Relaxed structures: PbGeBr4

The crystal structure of PbGeBr4 was changed from C2 to C2/m or P2/m. The composition was held, and the atoms and the lattice relaxed within each structure's symmetry.

PbGeBr4 (C2), relaxed in r2SCAN+rVV10 (our DFT code):
{"group": "C2", "cell": {"a": 12.66, "b": 4.351, "c": 7.269, "beta": 100.82}, "sites": [["Br", "4c", 0.1287, 0.07, 0.3948], ["Br", "4c", 0.1329, 0.4857, 0.8617], ["Ge", "2b", 0, 0.4617, 0.5], ["Pb", "2a", 0, 0.9962, 0]]}

PbGeBr4 (C2), relaxed in rVV10 (our DFT code):
{"group": "C2", "cell": {"a": 12.728, "b": 4.286, "c": 7.409, "beta": 101.4}, "sites": [["Br", "4c", 0.1306, 0.0425, 0.3957], ["Br", "4c", 0.1367, 0.5007, 0.8597], ["Ge", "2b", 0, 0.4793, 0.5], ["Pb", "2a", 0, 0.0036, 0]]}

PbGeBr4 (C2), relaxed in r2SCAN+rVV10+SOC (our DFT code):
{"group": "C2", "cell": {"a": 12.692, "b": 4.337, "c": 7.258, "beta": 100.75}, "sites": [["Br", "4c", 0.1287, 0.0699, 0.3946], ["Br", "4c", 0.1332, 0.4848, 0.8615], ["Ge", "2b", 0, 0.4624, 0.5], ["Pb", "2a", 0, 0.9974, 0]]}

PbGeBr4 (C2), relaxed in SCAN+rVV10 (VASP):
{"group": "C2", "cell": {"a": 12.764, "b": 4.268, "c": 7.278, "beta": 101.06}, "sites": [["Br", "4c", 0.1276, 0.0518, 0.3953], ["Br", "4c", 0.1331, 0.4966, 0.8592], ["Ge", "2b", 0, 0.4693, 0.5], ["Pb", "2a", 0, 0.0034, 0]]}

PbGeBr4 (C2/m), relaxed in r2SCAN+rVV10 (our DFT code):
{"group": "C2/m", "cell": {"a": 14.567, "b": 4.164, "c": 7.318, "beta": 119.6}, "sites": [["Br", "4i", 0.1276, 0, 0.7737], ["Br", "4i", 0.1319, 0.5, 0.3203], ["Ge", "2d", 0, 0.5, 0.5], ["Pb", "2a", 0, 0, 0]]}

PbGeBr4 (C2/m), relaxed in rVV10 (our DFT code):
{"group": "C2/m", "cell": {"a": 14.479, "b": 4.235, "c": 7.417, "beta": 120.37}, "sites": [["Br", "4i", 0.1322, 0, 0.7794], ["Br", "4i", 0.1355, 0.5, 0.3228], ["Ge", "2d", 0, 0.5, 0.5], ["Pb", "2a", 0, 0, 0]]}

PbGeBr4 (C2/m), relaxed in r2SCAN+rVV10+SOC (our DFT code):
{"group": "C2/m", "cell": {"a": 14.572, "b": 4.154, "c": 7.305, "beta": 119.51}, "sites": [["Br", "4i", 0.1278, 0, 0.7739], ["Br", "4i", 0.1322, 0.5, 0.3206], ["Ge", "2d", 0, 0.5, 0.5], ["Pb", "2a", 0, 0, 0]]}

PbGeBr4 (C2/m), relaxed in SCAN+rVV10 (VASP):
{"group": "C2/m", "cell": {"a": 14.502, "b": 4.149, "c": 7.312, "beta": 119.32}, "sites": [["Br", "4i", 0.1284, 0, 0.7733], ["Br", "4i", 0.1325, 0.5, 0.3194], ["Ge", "2d", 0, 0.5, 0.5], ["Pb", "2a", 0, 0, 0]]}

PbGeBr4 (C2/m), relaxed in LDA (CP2K):
{"group": "C2/m", "cell": {"a": 14.071, "b": 4.082, "c": 7.177, "beta": 120.1}, "sites": [["Br", "4i", 0.1325, 0, 0.7793], ["Br", "4i", 0.1363, 0.5, 0.3236], ["Ge", "2d", 0, 0.5, 0.5], ["Pb", "2a", 0, 0, 0]]}

PbGeBr4 (P2/m), relaxed in rVV10 (our DFT code):
{"group": "P2/m", "cell": {"a": 6.245, "b": 4.223, "c": 7.416, "beta": 90.61}, "sites": [["Br", "2m", 0.2601, 0, 0.3525], ["Br", "2n", 0.277, 0.5, 0.8141], ["Ge", "1f", 0, 0.5, 0.5], ["Pb", "1a", 0, 0, 0]]}

PbGeBr4 (P2/m), relaxed in r2SCAN+rVV10+SOC (our DFT code):
{"group": "P2/m", "cell": {"a": 6.333, "b": 4.145, "c": 7.302, "beta": 90.71}, "sites": [["Br", "2m", 0.2528, 0, 0.3537], ["Br", "2n", 0.2692, 0.5, 0.8126], ["Ge", "1f", 0, 0.5, 0.5], ["Pb", "1a", 0, 0, 0]]}

PbGeBr4 (P2/m), relaxed in SCAN+rVV10 (VASP):
{"group": "P2/m", "cell": {"a": 6.336, "b": 4.152, "c": 7.292, "beta": 90.92}, "sites": [["Br", "2m", 0.2527, 0, 0.3548], ["Br", "2n", 0.2686, 0.5, 0.8145], ["Ge", "1f", 0, 0.5, 0.5], ["Pb", "1a", 0, 0, 0]]}

PbGeBr4 (P2/m), relaxed in LDA (CP2K):
{"group": "P2/m", "cell": {"a": 6.078, "b": 4.075, "c": 7.174, "beta": 90.55}, "sites": [["Br", "2m", 0.2619, 0, 0.3523], ["Br", "2n", 0.2776, 0.5, 0.8131], ["Ge", "1f", 0, 0.5, 0.5], ["Pb", "1a", 0, 0, 0]]}
